Relaxed structures: Ta4W4Mo3

Films of Ta4W4Mo3 were cut with (100) or (110) faces. Each has the bulk's composition, and bare surfaces. Indices refer to the conventional cell of the ordered crystal (C2/m). The in-plane lattice was held at the bulk's, and all atoms relaxed.

Ta4W4Mo3 (C2/m), relaxed in PBEsol:
{"group": "C2/m", "cell": {"a": 28.597, "b": 4.495, "c": 2.773, "beta": 93.46}, "sites": [["Mo", "2a", 0, 0, 0], ["Mo", "4i", 0.1353, 0.5, 0.0966], ["Ta", "4i", 0.0899, 0, 0.7335], ["Ta", "4i", 0.2266, 0.5, 0.8137], ["W", "4i", 0.0448, 0.5, 0.3565], ["W", "4i", 0.1806, 0, 0.4452]]}

Ta4W4Mo3 (C2/m), relaxed in r2SCAN+rVV10:
{"group": "C2/m", "cell": {"a": 28.63, "b": 4.505, "c": 2.789, "beta": 93.36}, "sites": [["Mo", "2a", 0, 0, 0], ["Mo", "4i", 0.1353, 0.5, 0.0967], ["Ta", "4i", 0.0899, 0, 0.7335], ["Ta", "4i", 0.2267, 0.5, 0.8124], ["W", "4i", 0.0448, 0.5, 0.3552], ["W", "4i", 0.1806, 0, 0.4433]]}

The (100) surface of Ta4W4Mo3 (C2/m), 14.3 Å film, relaxed in r2SCAN:
11
Lattice="4.516 0 0 0 2.7984 0 0 0 25.9363" pbc="T T F"
Ta 0 2.653 6.609
W 2.258 0.996 7.785
Mo 0 1.883 9.069
Ta 2.258 0.02 10.391
W 0 0.999 11.698
Mo 2.258 1.927 12.968
W 0 0.056 14.238
Ta 2.258 1.036 15.545
Mo 0 1.971 16.867
W 2.258 0.059 18.152
Ta 0 1.201 19.327

The (100) surface of Ta4W4Mo3 (C2/m), 14.3 Å film, relaxed in PBEsol:
11
Lattice="4.4948 0 0 0 2.7726 0 0 0 25.9363" pbc="T T F"
Ta 0 2.649 6.636
W 2.247 0.995 7.806
Mo 0 1.875 9.088
Ta 2.247 0.026 10.4
W 0 0.99 11.701
Mo 2.247 1.909 12.968
W 0 0.056 14.235
Ta 2.247 1.02 15.537
Mo 0 1.943 16.848
W 2.247 0.051 18.13
Ta 0 1.169 19.3

The (100) surface of Ta4W4Mo3 (C2/m), 14.3 Å film, relaxed in r2SCAN+rVV10:
11
Lattice="4.5046 0 0 0 2.7894 0 0 0 25.9363" pbc="T T F"
Ta 0 2.649 6.615
W 2.252 0.997 7.794
Mo 0 1.879 9.077
Ta 2.252 0.02 10.396
W 0 0.997 11.7
Mo 2.252 1.921 12.968
W 0 0.056 14.236
Ta 2.252 1.032 15.54
Mo 0 1.963 16.859
W 2.252 0.055 18.142
Ta 0 1.193 19.321

The (110) surface of Ta4W4Mo3 (C2/m), 8.9 Å film, relaxed in r2SCAN:
22
Lattice="2.7984 0.0033 0 -0.8543 14.4978 0 0 0 21.4824" pbc="T T F"
W 0.968 1.049 6.736
Mo 0.098 3.508 7.013
Ta 1.921 6.098 7.268
W 1.058 8.685 7.766
Ta 0.095 11.265 8.04
Mo 1.949 13.818 8.537
Ta 1.886 1.87 8.996
W 0.946 4.449 9.324
Ta 0.077 7.027 9.706
Mo 1.907 9.623 10.062
W 1.026 12.178 10.471
W 0.915 0.218 11.011
Mo 0.035 2.773 11.42
Ta 1.865 5.369 11.776
W 0.995 7.947 12.158
Ta 0.055 10.527 12.487
Mo 1.937 13.079 12.945
Ta 1.847 1.131 13.443
W 0.883 3.711 13.716
Ta 0.02 6.298 14.214
Mo 1.843 8.888 14.469
W 0.974 11.347 14.746

The (110) surface of Ta4W4Mo3 (C2/m), 8.9 Å film, relaxed in PBEsol:
22
Lattice="2.7726 0 0 -0.8633 14.4481 0 0 0 21.4824" pbc="T T F"
W 0.956 1.035 6.751
Mo 0.089 3.485 7.036
Ta 1.889 6.062 7.283
W 1.027 8.644 7.777
Ta 0.069 11.22 8.055
Mo 1.912 13.762 8.547
Ta 1.868 1.858 9.009
W 0.935 4.429 9.335
Ta 0.062 7.002 9.709
Mo 1.879 9.588 10.066
W 0.997 12.136 10.472
W 0.912 0.214 11.01
Mo 0.03 2.763 11.416
Ta 1.848 5.348 11.774
W 0.974 7.922 12.147
Ta 0.041 10.493 12.473
Mo 1.907 13.036 12.935
Ta 1.84 1.131 13.427
W 0.882 3.706 13.706
Ta 0.02 6.288 14.2
Mo 1.821 8.866 14.447
W 0.954 11.316 14.731

The (110) surface of Ta4W4Mo3 (C2/m), 8.9 Å film, relaxed in r2SCAN+rVV10:
22
Lattice="2.7894 0.0027 0 -0.8548 14.4666 0 0 0 21.4824" pbc="T T F"
W 0.964 1.042 6.741
Mo 0.094 3.5 7.017
Ta 1.913 6.083 7.272
W 1.051 8.665 7.768
Ta 0.091 11.241 8.041
Mo 1.937 13.787 8.542
Ta 1.88 1.865 9
W 0.942 4.439 9.328
Ta 0.074 7.012 9.708
Mo 1.899 9.602 10.064
W 1.02 12.151 10.471
W 0.913 0.218 11.011
Mo 0.033 2.767 11.418
Ta 1.859 5.357 11.774
W 0.991 7.93 12.154
Ta 0.053 10.504 12.483
Mo 1.93 13.051 12.941
Ta 1.842 1.128 13.442
W 0.881 3.704 13.715
Ta 0.019 6.286 14.211
Mo 1.838 8.869 14.466
W 0.969 11.327 14.742
